Co5Ni3SiGe3 (P3m1)

The starting structure is that of Co2Ge (P6_3/mmc), with 1/4 of the Ge replaced by Si and 3/8 of the Co replaced by Ni in one ordered arrangement.

How was it computed?
Structure relaxed by PBEsol in the program VASP. Also run on that structure: r2SCAN (GPAW). Relaxed separately: the machine-learned potential PET-OMat-S.

Computing times, on virtual CPUs of a shared server
Method | k-points | One run
PBEsol (VASP) | 9×9×3 | not given
r2SCAN (GPAW) | 9×9×3 | 48 min on 8 CPUs
PET-OMat-S | n/a | under 1 s on 1 CPU
One run is the wall time to compute the 12-atom cell from scratch, at fixed geometry with those k-points, plus any analysis of its bands, orbitals and charges, which differs between methods.

A machine-learned potential finds that this structure, once disturbed, distorts and gains at least 50 meV per atom. The spins were started parallel, and another order may lie lower. The k-mesh alone can make changes of about 3% in the density of states, so its trend here is hardly resolved.

Where are the atoms?
The crystal is trigonal, P3m1 (No. 156), with a = 3.928 Å, c = 9.919 Å. Its sites are Si 1a (0, 0, 0.867); Co 1a (0, 0, 0.109), 1a (0, 0, 0.630), 1b (1/3, 2/3, 0.754), 1b (1/3, 2/3, 0.502), 1c (2/3, 1/3, 0.883); Ni 1b (1/3, 2/3, 0.247), 1b (1/3, 2/3, 0.995), 1c (2/3, 1/3, 0.371); Ge 1c (2/3, 1/3, 0.127), 1a (0, 0, 0.382), 1c (2/3, 1/3, 0.631).

What does the calculation predict?
Formation energy (eV/atom): PBEsol gives −0.304, PET-OMat-S gives −0.222
Spin moment per atom (μB): PBEsol gives 0.11, r2SCAN gives 0.36
Volume per atom (Å³): PBEsol gives 11.05, PET-OMat-S gives 11.52
Bulk modulus (GPa): PET-OMat-S gives 165

It has no band gap in PBEsol, and the states at the Fermi level are mainly Co d and Ni d.

What is known of its stability?
At 0 K, PET-OMat-S finds it unstable, with imaginary vibration in a supercell of 48 atoms (down to 79i cm⁻¹).